Relaxed structures: CrAl

Films of CrAl were cut with (001), (100), (110) or (101) faces. Each has the bulk's composition, and bare surfaces. Indices refer to the conventional cell of the ordered crystal (P4/nmm). On the cubic axes of the simpler crystal in which Al and Cr aren't told apart, (001) is of the type {100}, (100) is of the type {100}, (110) is of the type {110} and (101) is of the type {210}. The in-plane lattice was held at the bulk's, and all atoms relaxed.

The (001) surface of CrAl (P4/nmm), 11.6 Å film, relaxed in r2SCAN:
8
Lattice="2.9733 0 0 0 2.9733 0 0 0 22.9286" pbc="T T F"
Al 1.487 0 6.532
Cr 0 1.487 7.926
Cr 1.487 0 9.176
Al 0 1.487 10.618
Al 1.487 0 12.31
Cr 0 1.487 13.752
Cr 1.487 0 15.003
Al 0 1.487 16.397

The (001) surface of CrAl (P4/nmm), 11.6 Å film, relaxed in PBEsol:
8
Lattice="2.9639 0 0 0 2.9639 0 0 0 22.9286" pbc="T T F"
Al 1.482 0 6.528
Cr 0 1.482 7.93
Cr 1.482 0 9.17
Al 0 1.482 10.608
Al 1.482 0 12.321
Cr 0 1.482 13.758
Cr 1.482 0 14.999
Al 0 1.482 16.4

The (100) surface of CrAl (P4/nmm), 11.9 Å film, relaxed in r2SCAN:
16
Lattice="2.9733 0 0 0 5.8169 0 0 0 23.3736" pbc="T T F"
Al 0 2.194 6.292
Cr 0 5.433 6.663
Cr 1.487 0.616 7.915
Al 1.487 3.738 7.915
Al 0 2.084 9.485
Cr 0 5.175 9.455
Cr 1.487 0.599 10.944
Al 1.487 3.76 10.951
Al 0 2.057 12.423
Cr 0 5.218 12.429
Cr 1.487 0.642 13.919
Al 1.487 3.733 13.889
Al 0 2.079 15.458
Cr 0 5.201 15.458
Cr 1.487 0.383 16.71
Al 1.487 3.623 17.082

The (100) surface of CrAl (P4/nmm), 11.9 Å film, relaxed in PBEsol:
16
Lattice="2.9639 0 0 0 5.82 0 0 0 23.3736" pbc="T T F"
Al 0 2.209 6.278
Cr 0 5.44 6.689
Cr 1.482 0.635 7.915
Al 1.482 3.746 7.927
Al 0 2.076 9.496
Cr 0 5.186 9.459
Cr 1.482 0.6 10.946
Al 1.482 3.773 10.953
Al 0 2.047 12.421
Cr 0 5.22 12.428
Cr 1.482 0.634 13.915
Al 1.482 3.744 13.878
Al 0 2.074 15.447
Cr 0 5.185 15.458
Cr 1.482 0.38 16.685
Al 1.482 3.611 17.095

The (110) surface of CrAl (P4/nmm), 12.6 Å film, relaxed in r2SCAN:
24
Lattice="5.8169 0 0 0 4.2049 0 0 0 23.4789" pbc="T T F"
Al 3.728 1.051 6.329
Al 2.089 3.154 6.329
Cr 0.552 1.051 6.614
Cr 5.265 3.154 6.614
Cr 5.21 1.051 8.546
Cr 0.607 3.154 8.546
Al 2.084 1.051 8.601
Al 3.733 3.154 8.601
Cr 0.604 1.051 10.694
Al 3.759 1.051 10.688
Al 2.058 3.154 10.688
Cr 5.213 3.154 10.694
Al 2.058 1.051 12.79
Cr 5.213 1.051 12.785
Cr 0.604 3.154 12.785
Al 3.759 3.154 12.79
Cr 0.607 1.051 14.933
Al 3.733 1.051 14.878
Al 2.084 3.154 14.878
Cr 5.21 3.154 14.933
Cr 5.265 1.051 16.865
Cr 0.552 3.154 16.865
Al 2.089 1.051 17.149
Al 3.728 3.154 17.149

The (110) surface of CrAl (P4/nmm), 12.6 Å film, relaxed in PBEsol:
24
Lattice="5.82 0 0 0 4.1915 0 0 0 23.4789" pbc="T T F"
Al 3.743 1.048 6.328
Al 2.077 3.144 6.328
Cr 0.546 1.048 6.646
Cr 5.274 3.144 6.646
Al 2.083 1.048 8.613
Cr 5.209 1.048 8.556
Cr 0.611 3.144 8.556
Al 3.737 3.144 8.613
Cr 0.6 1.048 10.7
Al 3.77 1.048 10.693
Al 2.05 3.144 10.693
Cr 5.22 3.144 10.7
Al 2.05 1.048 12.786
Cr 5.22 1.048 12.779
Cr 0.6 3.144 12.779
Al 3.77 3.144 12.786
Cr 0.611 1.048 14.923
Al 3.737 1.048 14.866
Al 2.083 3.144 14.866
Cr 5.209 3.144 14.923
Cr 5.274 1.048 16.833
Cr 0.546 3.144 16.833
Al 2.077 1.048 17.15
Al 3.743 3.144 17.15

The (101) surface of CrAl (P4/nmm), 10.6 Å film, relaxed in r2SCAN:
16
Lattice="6.5328 0 0 0 2.9733 0 0 0 22.7893" pbc="T T F"
Cr 4.859 1.487 6.741
Al 2.826 0 7.011
Al 0.688 1.487 7.585
Cr 5.15 0 8.339
Cr 3.316 1.487 9.137
Al 1.341 0 9.768
Al 5.69 1.487 10.387
Cr 3.721 0 11.003
Cr 1.945 1.487 11.787
Al 6.509 0 12.402
Al 4.325 1.487 13.022
Cr 2.351 0 13.652
Cr 0.516 1.487 14.45
Al 4.978 0 15.204
Al 2.84 1.487 15.778
Cr 0.807 0 16.048

The (101) surface of CrAl (P4/nmm), 10.6 Å film, relaxed in PBEsol:
16
Lattice="6.5312 0 0 0 2.9639 0 0 0 22.7893" pbc="T T F"
Cr 4.846 1.482 6.776
Al 2.823 0 7.013
Al 0.69 1.482 7.57
Cr 5.15 0 8.348
Cr 3.316 1.482 9.147
Al 1.342 0 9.769
Al 5.677 1.482 10.389
Cr 3.718 0 11.007
Cr 1.947 1.482 11.782
Al 6.519 0 12.4
Al 4.323 1.482 13.021
Cr 2.349 0 13.643
Cr 0.515 1.482 14.441
Al 4.974 0 15.219
Al 2.841 1.482 15.777
Cr 0.819 0 16.013
